Relaxed structures: Mn3Ge

The amount of Be in Mn3Ge was varied, by putting it in place of one Ge atom in cells of 48, 24 and 16 atoms. In each cell the atoms and the lattice relaxed.

Mn3Ge (P63/mmc), spin-polarized, relaxed in TM (VASP):
{"group": "P6_3/mmc", "cell": {"a": 5.109, "c": 4.147}, "sites": [["Ge", "2d", "1/3", "2/3", 0.75], ["Mn", "6h", 0.164, 0.328, 0.25]]}

Mn3Ge (P63/mmc), spin-polarized, relaxed in HISS (our DFT code) (doubtful):
{"group": "P6_3/mmc", "cell": {"a": 5.774, "c": 4.737}, "sites": [["Ge", "2d", "1/3", "2/3", 0.75], ["Mn", "6h", 0.1684, 0.3369, 0.25]]}

Be substituting for Ge in Mn3Ge (P63/mmc), 8.33% Be, spin-polarized, relaxed in PBEsol (our DFT code):
{"group": "P-62m", "cell": {"a": 8.766, "c": 8.173}, "sites": [["Be", "1a", 0, 0, 0], ["Ge", "1b", 0, 0, 0.5], ["Ge", "2c", "1/3", "2/3", 0], ["Ge", "2d", "1/3", "2/3", 0.5], ["Ge", "6i", 0, 0.6676, 0.2497], ["Mn", "3f", 0, 0.4934, 0], ["Mn", "3g", 0, 0.4955, 0.5], ["Mn", "6i", 0, 0.1665, 0.2425], ["Mn", "6j", 0.1568, 0.3257, 0], ["Mn", "6k", 0.1588, 0.3312, 0.5], ["Mn", "12l", 0.1608, 0.4932, 0.2496]]}

Be substituting for Ge in Mn3Ge (P63/mmc), 16.7% Be, spin-polarized, relaxed in PBEsol (our DFT code):
{"group": "R32", "cell": {"a": 8.723, "c": 12.222}, "sites": [["Be", "3a", 0, 0, 0], ["Ge", "6c", 0, 0, 0.3334], ["Ge", "9e", 0, 0.3345, 0.5], ["Mn", "9d", 0, 0.5069, 0], ["Mn", "9e", 0, 0.8257, 0.5], ["Mn", "18f", 0.0005, 0.8339, 0.162], ["Mn", "18f", 0.0057, 0.509, 0.6658]]}

Be substituting for Ge in Mn3Ge (P63/mmc), 16.7% Be, spin-polarized, relaxed in r2SCAN (our DFT code) (doubtful):
{"group": "R32", "cell": {"a": 9.354, "c": 13.067}, "sites": [["Be", "3a", 0, 0, 0], ["Ge", "6c", 0, 0, 0.3332], ["Ge", "9e", 0, 0.334, 0.5], ["Mn", "9d", 0, 0.498, 0], ["Mn", "9e", 0, 0.8349, 0.5], ["Mn", "18f", 0.0006, 0.837, 0.1648], ["Mn", "18f", 0.0037, 0.4994, 0.6663]]}

Be substituting for Ge in Mn3Ge (P63/mmc), 25% Be, spin-polarized, relaxed in PBEsol (our DFT code) (doubtful):
{"group": "P-6m2", "cell": {"a": 5.048, "c": 8.098}, "sites": [["Be", "1a", 0, 0, 0], ["Ge", "1b", 0, 0, 0.5], ["Ge", "2h", "1/3", "2/3", 0.2518], ["Mn", "3j", 0.5047, 0.0094, 0], ["Mn", "3k", 0.5092, 0.0185, 0.5], ["Mn", "6n", 0.3338, 0.1669, 0.241]]}

Be substituting for Ge in Mn3Ge (P63/mmc), 25% Be, spin-polarized, relaxed in r2SCAN (our DFT code) (doubtful):
{"group": "P-6m2", "cell": {"a": 5.396, "c": 8.701}, "sites": [["Be", "1a", 0, 0, 0], ["Ge", "1b", 0, 0, 0.5], ["Ge", "2h", "1/3", "2/3", 0.2485], ["Mn", "3j", 0.005, 0.5025, 0], ["Mn", "3k", 0.0044, 0.5022, 0.5], ["Mn", "6n", 0.3271, 0.1635, 0.2471]]}

Be substituting for Ge in Mn3Ge (P63/mmc), 25% Be, spin-polarized, relaxed in HSE06 (our DFT code) (doubtful):
{"group": "P-6m2", "cell": {"a": 5.708, "c": 9.147}, "sites": [["Be", "1a", 0, 0, 0], ["Ge", "1b", 0, 0, 0.5], ["Ge", "2h", "1/3", "2/3", 0.2504], ["Mn", "3j", 0.0063, 0.5032, 0], ["Mn", "3k", 0.5002, 0.0004, 0.5], ["Mn", "6n", 0.327, 0.1635, 0.245]]}

Be substituting for Ge in Mn3Ge (P63/mmc), 25% Be, spin-polarized, relaxed in HISS (our DFT code) (doubtful):
{"group": "P-6m2", "cell": {"a": 5.759, "c": 9.351}, "sites": [["Be", "1a", 0, 0, 0], ["Ge", "1b", 0, 0, 0.5], ["Ge", "2h", "1/3", "2/3", 0.2479], ["Mn", "3j", 0.002, 0.501, 0], ["Mn", "3k", 0.0065, 0.5033, 0.5], ["Mn", "6n", 0.3268, 0.1634, 0.245]]}
